Orthorhombic RuCu2Al from first principles

RuCu2Al was modelled from PtCu2Al (P2/m; itself made from Cu by substitution) by replacing Pt by Ru.

How was it computed?
The geometry is from r2SCAN (our DFT code, 500 eV cutoff) under symmetry constraints. Values from PBEsol (our DFT code) follow a separate relaxation.

Computing times, on virtual CPUs of a shared AMD EPYC server
Method | k-points | One run
r2SCAN (our DFT code) | 9×13×9 | 50 s on 1 CPU
PBEsol (our DFT code) | 9×13×9 | 31 s on 1 CPU
r2SCAN-L (VASP) | 9×13×9 | not given
r2SCAN+SOC (our DFT code) | 9×13×9 | 71 s on 1 CPU
HSE06 (our DFT code) | 7×11×7 | 72 s on 2 CPUs
HSEsol (our DFT code) | 7×11×7 | 64 s on 2 CPUs
One run is the wall time to compute the 4-atom cell from scratch, at fixed geometry with those k-points, plus any analysis of its bands, orbitals and charges, which differs between methods.

The cell's proportions changed by 45% as it relaxed. The plasma energy is the unscreened one, from the bands' slopes on the Fermi surface, which was sampled on a fine grid of its own, and not on the k-mesh. It is not the plasmon's energy, which is shifted by transitions between bands. Among metals that have been measured, Drude fits to optical data mostly come within 10% of such values for simple and noble metals. They are up to about 40% lower for transition metals and their compounds, and lower still for strongly correlated ones. The mean over directions is a root mean square. The product ρλ of resistivity and mean free path follows from the Fermi surface alone, which was sampled on a fine grid of its own, and not on the k-mesh. It assumes one mean free path λ for all electrons, and gives neither ρ nor λ by itself. The smaller it is, the less resistivity a thin film's or wire's surfaces add. As a guide to real films it is rough: among metals that have been measured, fits to resistivity against thickness match it for some, and are larger for most, at times tenfold. The mean over directions is a harmonic one.

Where are the atoms?
The crystal is orthorhombic (Pmmm). Its primitive cell in extended XYZ format, in Å:
4
Lattice="4.0153 0 0.7189 0 3.1548 0 -0.6862 0 3.8327" pbc="T T T"
Al 0 0 0
Cu 2.008 1.577 0.359
Cu 1.665 0 2.276
Ru -0.343 1.577 1.916

What does the calculation predict?
Method | Formation energy (eV/atom) | Volume per atom (Å³) | Drude plasma energy (mean over directions), in eV | Resistivity times mean free path, ρλ (mean over directions), in 10⁻¹⁶ Ω m²
r2SCAN | −0.246 | 12.53 | 4.93 | 13.5
PBEsol | −0.214 | 12.42 | 4.84 | 13.2

It has no band gap in r2SCAN. It has none in HSE06 or HSEsol either.

What is known of its stability?
At 0 K, the machine-learned potential PET-OMAD-S finds no imaginary vibration in a supercell of 64 atoms.